Relaxed structures: TaNbMo2Co8

In TaNbMo2Co8, one Mo atom in 6 (next to 12 Co, 3 Mo and 1 Ta) was replaced by Cr or Re. All runs used one cell of 36 atoms, in which the atoms and the lattice relaxed.

Cr substituting for Mo (next to 12 Co, 3 Mo and 1 Ta) in TaNbMo2Co8 (P3m1), 1 in 6, spin-polarized, relaxed in PBEsol:
{"group": "P31m", "cell": {"a": 8.052, "c": 7.597}, "sites": [["Co", "3c", 0, 0.1639, 0.2543], ["Co", "3c", 0, 0.3299, 0.0006], ["Co", "3c", 0, 0.3344, 0.4999], ["Co", "3c", 0, 0.5011, 0.7503], ["Co", "6d", 0.1647, 0.8323, 0.7472], ["Co", "6d", 0.1684, 0.5017, 0.2507], ["Cr", "1a", 0, 0, 0.5558], ["Mo", "2b", "1/3", "2/3", 0.5537], ["Mo", "3c", 0, 0.6687, 0.4463], ["Nb", "3c", 0, 0.6663, 0.078], ["Ta", "1a", 0, 0, 0.9176], ["Ta", "2b", "1/3", "2/3", 0.9221]]}
